Computed properties of Ta2CoRu3 (R-3m)

Ta2CoRu3 was derived from TaCo2 (Fd-3m) by replacing 75% of the Co by Ru in an ordered pattern.

PBEsol: plane-wave DFT (VASP), gave the structure
PET-OMat-S: machine-learned potential, relaxed for itself

Computing times, on virtual CPUs of a shared Intel Xeon server
Method | k-points | One run
PBEsol (VASP) | 9×9×9 | not given
OFR2 (VASP) | 9×9×9 | not given
r2SCAN (GPAW) | 9×9×9 | 4.3 min on 8 CPUs
PET-OMat-S | n/a | under 1 s on 1 CPU
One run is the wall time to compute the 6-atom cell from scratch, at fixed geometry with those k-points, plus any analysis of its bands, orbitals and charges, which differs between methods.

A machine-learned potential finds that this structure, once disturbed, distorts and gains at least 36 meV per atom. The properties listed below are for a state with no moment on Co. The density of states is a broadened average over interpolated bands, and can be 20% or more from the value at the Fermi level itself. A review of the runs doubts the formation energy from r2SCAN (GPAW), as a missing or small moment may come from starting with too little spin, or none.

Trigonal, R-3m (No. 166, hexagonal axes), with a = 5.015 Å, c = 11.883 Å
Ru 9d (0, 1/2, 1/2)
Co 3a (0, 0, 0)
Ta 6c (0, 0, 0.3735)

Method | Formation energy (eV/atom) | Volume per atom (Å³) | Bulk modulus (GPa) | Density of states within 0.4 eV of E_F (states/eV per atom)
PBEsol | −0.108 | 14.38 | n/a | 1.20
PET-OMat-S | −0.104 | 14.87 | 255 | n/a

It has no band gap in PBEsol, and the states at the Fermi level are mainly Ru d, Co d and Ta d.

At 0 K, PET-OMat-S finds it unstable, with imaginary vibration at the zone centre (down to 91i cm⁻¹).